Relaxed structures: HfCoSi2

Films of HfCoSi2 were cut with (001) or (100) faces. Each has the bulk's composition, and bare surfaces. Indices refer to the conventional cell of the ordered crystal (Cmcm). The in-plane lattice was held at the bulk's, and all atoms relaxed.

HfCoSi2 (Cmcm), relaxed in r2SCAN+rVV10:
{"group": "Cmcm", "cell": {"a": 3.732, "b": 15.597, "c": 3.881}, "sites": [["Co", "4c", 0, 0.3245, 0.75], ["Hf", "4c", 0, 0.1042, 0.75], ["Si", "4c", 0, 0.2517, 0.25], ["Si", "4c", 0, 0.4604, 0.75]]}

The (001) surface of HfCoSi2 (Cmcm), 13.6 Å film, relaxed in r2SCAN:
28
Lattice="8.0292 -0.0074 0 -0.8694 3.6413 0 0 0 24.6606" pbc="T T F"
Co 4.902 1.17 6.415
Si 7.109 1.697 6.401
Si 3.268 2.705 6.424
Hf 1.629 0.389 6.788
Hf 5.579 3.256 8.335
Si 3.862 0.922 8.392
Si 0.125 1.954 8.469
Co 2.22 2.454 8.453
Hf 1.585 0.378 10.404
Co 4.91 1.172 10.358
Si 6.967 1.663 10.4
Si 3.324 2.718 10.382
Si 3.82 0.912 12.33
Si 0.166 1.964 12.33
Co 2.232 2.457 12.33
Hf 5.568 3.254 12.33
Hf 1.585 0.378 14.257
Co 4.91 1.172 14.303
Si 6.967 1.663 14.261
Si 3.324 2.718 14.279
Si 0.125 1.954 16.191
Co 2.22 2.454 16.208
Si 3.862 0.922 16.268
Hf 5.579 3.256 16.326
Hf 1.629 0.389 17.873
Co 4.902 1.17 18.245
Si 3.268 2.705 18.236
Si 7.109 1.697 18.26

The (001) surface of HfCoSi2 (Cmcm), 13.6 Å film, relaxed in PBEsol:
28
Lattice="8.0154 0 0 -0.8646 3.6211 0 0 0 24.6606" pbc="T T F"
Co 4.901 1.17 6.424
Si 7.099 1.695 6.401
Si 3.258 2.692 6.417
Hf 1.621 0.387 6.799
Hf 5.583 3.247 8.35
Si 3.863 0.922 8.395
Si 0.125 1.944 8.471
Co 2.219 2.444 8.455
Hf 1.569 0.375 10.408
Co 4.903 1.171 10.361
Si 6.958 1.661 10.401
Si 3.314 2.705 10.383
Si 3.821 0.912 12.33
Si 0.164 1.953 12.33
Co 2.228 2.446 12.33
Hf 5.575 3.245 12.33
Hf 1.569 0.375 14.253
Co 4.903 1.171 14.3
Si 6.958 1.661 14.26
Si 3.314 2.705 14.277
Si 0.125 1.944 16.19
Co 2.219 2.444 16.206
Si 3.863 0.922 16.266
Hf 5.583 3.247 16.311
Hf 1.621 0.387 17.862
Co 4.901 1.17 18.236
Si 3.258 2.692 18.244
Si 7.099 1.695 18.259

The (001) surface of HfCoSi2 (Cmcm), 13.6 Å film, relaxed in r2SCAN+rVV10:
28
Lattice="8.0184 -0.0039 0 -0.8666 3.6298 0 0 0 24.6606" pbc="T T F"
Co 4.898 1.169 6.424
Si 7.101 1.695 6.404
Si 3.263 2.698 6.431
Hf 1.627 0.389 6.795
Hf 5.572 3.249 8.346
Si 3.858 0.921 8.4
Si 0.124 1.948 8.474
Co 2.217 2.448 8.46
Hf 1.583 0.378 10.407
Co 4.906 1.171 10.362
Si 6.96 1.662 10.402
Si 3.32 2.711 10.386
Si 3.817 0.911 12.33
Si 0.165 1.958 12.33
Co 2.227 2.45 12.33
Hf 5.561 3.246 12.33
Hf 1.583 0.378 14.254
Co 4.906 1.171 14.299
Si 6.96 1.662 14.258
Si 3.32 2.711 14.275
Si 0.124 1.948 16.187
Co 2.217 2.448 16.201
Si 3.858 0.921 16.261
Hf 5.572 3.249 16.314
Hf 1.627 0.389 17.866
Co 4.898 1.169 18.237
Si 3.263 2.698 18.229
Si 7.101 1.695 18.256

The (100) surface of HfCoSi2 (Cmcm), 9.3 Å film, relaxed in r2SCAN:
40
Lattice="15.6159 0 0 0 3.8889 0 0 0 20.4457" pbc="T T F"
Si 11.624 0.972 6.232
Si 3.992 2.917 6.232
Si 0.679 0.972 6.414
Co 2.893 0.972 6.408
Co 12.723 2.917 6.408
Si 14.937 2.917 6.414
Hf 5.983 0.972 6.76
Hf 9.633 2.917 6.76
Si 8.419 0.972 8.339
Co 10.562 0.972 8.319
Hf 13.94 0.972 8.339
Hf 1.676 2.917 8.339
Co 5.054 2.917 8.319
Si 7.197 2.917 8.339
Si 3.851 0.972 8.365
Si 11.765 2.917 8.365
Si 0.6 0.972 10.223
Co 2.707 0.972 10.223
Hf 6.183 0.972 10.223
Si 11.72 0.972 10.223
Si 3.896 2.917 10.223
Hf 9.433 2.917 10.223
Co 12.909 2.917 10.223
Si 15.016 2.917 10.223
Si 3.851 0.972 12.081
Si 8.419 0.972 12.107
Co 10.562 0.972 12.127
Hf 13.94 0.972 12.106
Hf 1.676 2.917 12.106
Co 5.054 2.917 12.127
Si 7.197 2.917 12.107
Si 11.765 2.917 12.081
Hf 5.983 0.972 13.686
Hf 9.633 2.917 13.686
Si 0.679 0.972 14.032
Co 2.893 0.972 14.038
Co 12.723 2.917 14.038
Si 14.937 2.917 14.032
Si 11.624 0.972 14.213
Si 3.992 2.917 14.213

The (100) surface of HfCoSi2 (Cmcm), 9.3 Å film, relaxed in PBEsol:
40
Lattice="15.5925 0 0 0 3.8868 0 0 0 20.4457" pbc="T T F"
Si 11.603 0.972 6.244
Si 3.989 2.915 6.244
Co 2.889 0.972 6.41
Co 12.704 2.915 6.41
Si 0.682 0.972 6.464
Si 14.911 2.915 6.464
Hf 5.989 0.972 6.783
Hf 9.603 2.915 6.783
Co 10.548 0.972 8.325
Co 5.044 2.915 8.325
Si 3.845 0.972 8.364
Si 8.406 0.972 8.358
Hf 13.928 0.972 8.351
Hf 1.665 2.915 8.351
Si 7.186 2.915 8.358
Si 11.748 2.915 8.364
Si 0.599 0.972 10.223
Co 2.705 0.972 10.223
Hf 6.176 0.972 10.223
Si 11.708 0.972 10.223
Si 3.885 2.915 10.223
Hf 9.416 2.915 10.223
Co 12.887 2.915 10.223
Si 14.993 2.915 10.223
Si 3.845 0.972 12.082
Si 8.406 0.972 12.088
Co 10.548 0.972 12.12
Hf 13.928 0.972 12.095
Hf 1.665 2.915 12.095
Co 5.044 2.915 12.12
Si 7.186 2.915 12.088
Si 11.748 2.915 12.082
Hf 5.989 0.972 13.663
Hf 9.603 2.915 13.663
Si 0.682 0.972 13.981
Co 2.889 0.972 14.036
Co 12.704 2.915 14.036
Si 14.911 2.915 13.981
Si 11.603 0.972 14.202
Si 3.989 2.915 14.202

The (100) surface of HfCoSi2 (Cmcm), 9.3 Å film, relaxed in r2SCAN+rVV10:
40
Lattice="15.5966 0 0 0 3.8812 0 0 0 20.4457" pbc="T T F"
Si 11.606 0.97 6.236
Si 3.99 2.911 6.236
Si 0.68 0.97 6.423
Co 2.891 0.97 6.412
Co 12.705 2.911 6.412
Si 14.917 2.911 6.423
Hf 5.985 0.97 6.765
Hf 9.612 2.911 6.765
Si 8.408 0.97 8.348
Co 10.549 0.97 8.322
Hf 13.92 0.97 8.346
Hf 1.676 2.911 8.346
Co 5.047 2.911 8.322
Si 7.188 2.911 8.348
Si 3.848 0.97 8.367
Si 11.749 2.911 8.367
Si 0.599 0.97 10.223
Co 2.703 0.97 10.223
Hf 6.174 0.97 10.223
Si 11.704 0.97 10.223
Si 3.892 2.911 10.223
Hf 9.423 2.911 10.223
Co 12.894 2.911 10.223
Si 14.997 2.911 10.223
Si 3.848 0.97 12.079
Si 8.408 0.97 12.098
Co 10.549 0.97 12.124
Hf 13.92 0.97 12.1
Hf 1.676 2.911 12.1
Co 5.047 2.911 12.124
Si 7.188 2.911 12.098
Si 11.749 2.911 12.079
Hf 5.985 0.97 13.68
Hf 9.612 2.911 13.68
Si 0.68 0.97 14.022
Co 2.891 0.97 14.033
Co 12.705 2.911 14.033
Si 14.917 2.911 14.022
Si 11.606 0.97 14.21
Si 3.99 2.911 14.21
